Relaxed structures: Mn3FeAl4

In Mn3FeAl4, one Fe atom in 4 was replaced by Ni, Ga or Os. All runs used one cell of 32 atoms, in which the atoms and the lattice relaxed.

Ni substituting for Fe in Mn3FeAl4 (P4/mmm), 1 in 4, spin-polarized, relaxed in PBEsol:
{"group": "I4/mmm", "cell": {"a": 5.568, "c": 25.501}, "sites": [["Al", "16m", 0.2474, 0.2474, 0.4437], ["Al", "16m", 0.2497, 0.2497, 0.1852], ["Fe", "2b", 0, 0, 0.5], ["Fe", "4c", 0, 0.5, 0], ["Mn", "4d", 0, 0.5, 0.25], ["Mn", "4e", 0, 0, 0.1207], ["Mn", "4e", 0, 0, 0.2503], ["Mn", "4e", 0, 0, 0.3786], ["Mn", "8g", 0, 0.5, 0.1203], ["Ni", "2a", 0, 0, 0]]}

Ga substituting for Fe in Mn3FeAl4 (P4/mmm), 1 in 4, spin-polarized, relaxed in PBEsol:
{"group": "I4/mmm", "cell": {"a": 5.514, "c": 26.563}, "sites": [["Al", "16m", 0.2409, 0.2409, 0.4398], ["Al", "16m", 0.2492, 0.2492, 0.1866], ["Fe", "2b", 0, 0, 0.5], ["Fe", "4c", 0, 0.5, 0], ["Ga", "2a", 0, 0, 0], ["Mn", "4d", 0, 0.5, 0.25], ["Mn", "4e", 0, 0, 0.1227], ["Mn", "4e", 0, 0, 0.2502], ["Mn", "4e", 0, 0, 0.3752], ["Mn", "8g", 0, 0.5, 0.1222]]}

Os substituting for Fe in Mn3FeAl4 (P4/mmm), 1 in 4, spin-polarized, relaxed in PBEsol:
{"group": "I4/mmm", "cell": {"a": 5.698, "c": 24.382}, "sites": [["Al", "16m", 0.2442, 0.2442, 0.442], ["Al", "16m", 0.2499, 0.2499, 0.3134], ["Fe", "2b", 0, 0, 0.5], ["Fe", "4c", 0, 0.5, 0], ["Mn", "4d", 0, 0.5, 0.25], ["Mn", "4e", 0, 0, 0.1225], ["Mn", "4e", 0, 0, 0.2498], ["Mn", "4e", 0, 0, 0.3763], ["Mn", "8g", 0, 0.5, 0.1232], ["Os", "2a", 0, 0, 0]]}
